Relaxed structures: In4Se3S

In In4Se3S, every In atom was replaced by Al or Ga. Each began in the structure of In4Se3S, and the atoms and the lattice relaxed within its symmetry.

In4Se3S (P3m1), relaxed in PBE+D3 (SIESTA):
{"group": "P3m1", "cell": {"a": 4.05, "c": 16.642}, "sites": [["In", "1a", 0, 0, 0.1684], ["In", "1a", 0, 0, 0.3367], ["In", "1c", "2/3", "1/3", 0.6604], ["In", "1c", "2/3", "1/3", 0.8291], ["S", "1a", 0, 0, 0.5931], ["Se", "1a", 0, 0, 0.9075], ["Se", "1c", "2/3", "1/3", 0.0898], ["Se", "1c", "2/3", "1/3", 0.4149]]}

Al4Se3S (P3m1), relaxed in PBE+D3 (SIESTA):
{"group": "P3m1", "cell": {"a": 3.726, "c": 16.365}, "sites": [["Al", "1a", 0, 0, 0.1742], ["Al", "1a", 0, 0, 0.3313], ["Al", "1c", "2/3", "1/3", 0.6657], ["Al", "1c", "2/3", "1/3", 0.8231], ["S", "1a", 0, 0, 0.604], ["Se", "1a", 0, 0, 0.8962], ["Se", "1c", "2/3", "1/3", 0.1011], ["Se", "1c", "2/3", "1/3", 0.4044]]}

Ga4Se3S (P3m1), relaxed in r2SCAN+D3(BJ) (VASP):
{"group": "P3m1", "cell": {"a": 3.71, "c": 15.933}, "sites": [["Ga", "1a", 0, 0, 0.1763], ["Ga", "1a", 0, 0, 0.3287], ["Ga", "1c", "2/3", "1/3", 0.6686], ["Ga", "1c", "2/3", "1/3", 0.8213], ["S", "1a", 0, 0, 0.6053], ["Se", "1a", 0, 0, 0.8951], ["Se", "1c", "2/3", "1/3", 0.1023], ["Se", "1c", "2/3", "1/3", 0.4024]]}

Ga4Se3S (P3m1), relaxed in PBE+D3 (SIESTA):
{"group": "P3m1", "cell": {"a": 3.782, "c": 15.946}, "sites": [["Ga", "1a", 0, 0, 0.1759], ["Ga", "1a", 0, 0, 0.3298], ["Ga", "1c", "2/3", "1/3", 0.6674], ["Ga", "1c", "2/3", "1/3", 0.8217], ["S", "1a", 0, 0, 0.6027], ["Se", "1a", 0, 0, 0.897], ["Se", "1c", "2/3", "1/3", 0.1005], ["Se", "1c", "2/3", "1/3", 0.405]]}
